Computed properties of Mg4Zn3CdTe8 (R3m)

This crystal was built from MgCdTe2 (R3m; itself made from CdTe by substitution) by replacing 75% of the Cd by Zn in an ordered pattern.

Our DFT code relaxed the cell in PBEsol, with our DFT code's soft PAW datasets, plane waves to 420 eV, Gaussian smearing of 0.02 eV. That geometry also served for r2SCAN (VASP). A copy was also relaxed with the machine-learned potential PET-OMat-S.

Computing times, on virtual CPUs of a shared Intel Xeon (Granite Rapids) server
Method | k-points | One run
PBEsol (our DFT code) | 3×3×3 | 3.5 min on 1 CPU
r2SCAN (VASP) | 3×3×3 | not given
PET-OMat-S | n/a | under 1 s on 1 CPU
One run is the wall time to compute the 16-atom cell from scratch, at fixed geometry with those k-points, plus any analysis of its bands, orbitals and charges, which differs between methods.

Spin-orbit coupling is left out of the properties listed below, though the crystal holds Te.

Property | Method and value
Band gap (eV) | PBEsol gives 1.27, r2SCAN gives 1.88
Formation energy (eV/atom) | PBEsol gives −0.590, PET-OMat-S gives −0.662
Volume per atom (Å³) | PBEsol gives 31.35, PET-OMat-S gives 32.87
Bulk modulus (GPa) | PBEsol gives 41, PET-OMat-S gives 36
Harmonic-mean electron mass (m_e) | PBEsol gives 0.110
Harmonic-mean hole mass (m_e) | PBEsol gives 0.25

In PBEsol the gap is direct in this ordered cell; the valence edge is mainly Te p; the conduction edge is mainly Zn s and Te s.

At 0 K, PBEsol finds no imaginary vibration at the zone centre.

The crystal is trigonal (R3m). Its primitive cell in extended XYZ format, in Å:
16
Lattice="0 5.138 7.314 4.4497 2.569 -7.314 -4.4497 2.569 -7.314" pbc="T T T"
Mg 2.208 6.413 3.665
Mg -2.208 6.413 3.665
Mg 0 5.138 -3.643
Mg 0 2.588 3.665
Cd 0 5.138 -14.627
Zn 0 7.703 -0.002
Zn -2.221 3.856 -0.002
Zn 2.221 3.856 -0.002
Te 0 5.138 -11.849
Te 0 2.573 -4.674
Te 2.222 6.421 -4.674
Te -2.222 6.421 -4.674
Te -2.138 3.903 -8.177
Te 2.138 3.903 -8.177
Te 0 5.138 -0.827
Te 0 7.607 -8.177